Relaxed structures: TaTiSi3C5

In TaTiSi3C5, every Ti atom was replaced by V, Zr or Hf. Each began in the structure of TaTiSi3C5, and the atoms and the lattice relaxed within its symmetry.

TaVSi3C5 (Cm), spin-polarized, relaxed in PBEsol (VASP):
{"group": "Cm", "cell": {"a": 10.391, "b": 3.146, "c": 7.907, "beta": 119.58}, "sites": [["C", "2a", 0.0036, 0, 0.9931], ["C", "2a", 0.08, 0.5, 0.408], ["C", "2a", 0.2046, 0, 0.8014], ["C", "2a", 0.2946, 0.5, 0.1793], ["C", "2a", 0.4098, 0, 0.6198], ["Si", "2a", 0.1044, 0.5, 0.6617], ["Si", "2a", 0.201, 0, 0.0415], ["Si", "2a", 0.4044, 0, 0.8584], ["Ta", "2a", 0.2915, 0.5, 0.4379], ["V", "2a", 0.006, 0, 0.2489]]}

ZrTaSi3C5 (Cm), relaxed in PBEsol (VASP):
{"group": "Cm", "cell": {"a": 10.505, "b": 3.21, "c": 8.184, "beta": 118.83}, "sites": [["C", "2a", 0.103, 0.5, 0.4368], ["C", "2a", 0.2071, 0, 0.8071], ["C", "2a", 0.2722, 0.5, 0.1793], ["C", "2a", 0.4135, 0, 0.6181], ["C", "2a", 0.4953, 0.5, 0.9664], ["Si", "2a", 0.1099, 0.5, 0.6703], ["Si", "2a", 0.1934, 0, 0.0355], ["Si", "2a", 0.4009, 0, 0.8448], ["Ta", "2a", 0.3015, 0.5, 0.4506], ["Zr", "2a", 0.0032, 0, 0.2411]]}

HfTaSi3C5 (Cm), relaxed in PBEsol (VASP):
{"group": "Cm", "cell": {"a": 10.516, "b": 3.211, "c": 8.139, "beta": 119.0}, "sites": [["C", "2a", 0.1013, 0.5, 0.4329], ["C", "2a", 0.2065, 0, 0.806], ["C", "2a", 0.2753, 0.5, 0.1791], ["C", "2a", 0.4132, 0, 0.6182], ["C", "2a", 0.4962, 0.5, 0.97], ["Hf", "2a", 0.0023, 0, 0.2423], ["Si", "2a", 0.1091, 0.5, 0.6685], ["Si", "2a", 0.194, 0, 0.0364], ["Si", "2a", 0.4011, 0, 0.8466], ["Ta", "2a", 0.301, 0.5, 0.45]]}

HfTaSi3C5 (Cm), held on the lattice of TaTiSi3C5, relaxed in r2SCAN (VASP):
{"group": "Cm", "cell": {"a": 10.489, "b": 3.183, "c": 7.996, "beta": 119.3}, "sites": [["C", "2a", 0.1005, 0.5, 0.4329], ["C", "2a", 0.2076, 0, 0.8068], ["C", "2a", 0.2749, 0.5, 0.1775], ["C", "2a", 0.4153, 0, 0.6192], ["C", "2a", 0.4967, 0.5, 0.9692], ["Hf", "2a", 0.0009, 0, 0.2419], ["Si", "2a", 0.1095, 0.5, 0.6691], ["Si", "2a", 0.1933, 0, 0.0367], ["Si", "2a", 0.4011, 0, 0.8466], ["Ta", "2a", 0.3002, 0.5, 0.4501]]}

HfTaSi3C5 (Cm), held on the lattice of TaTiSi3C5, relaxed in PBEsol (VASP):
{"group": "Cm", "cell": {"a": 10.449, "b": 3.174, "c": 7.978, "beta": 119.19}, "sites": [["C", "2a", 0.1012, 0.5, 0.4327], ["C", "2a", 0.2073, 0, 0.8066], ["C", "2a", 0.2746, 0.5, 0.1779], ["C", "2a", 0.4149, 0, 0.6189], ["C", "2a", 0.4965, 0.5, 0.9692], ["Hf", "2a", 0.0004, 0, 0.2411], ["Si", "2a", 0.1097, 0.5, 0.6696], ["Si", "2a", 0.1938, 0, 0.0367], ["Si", "2a", 0.4009, 0, 0.8469], ["Ta", "2a", 0.3007, 0.5, 0.4504]]}
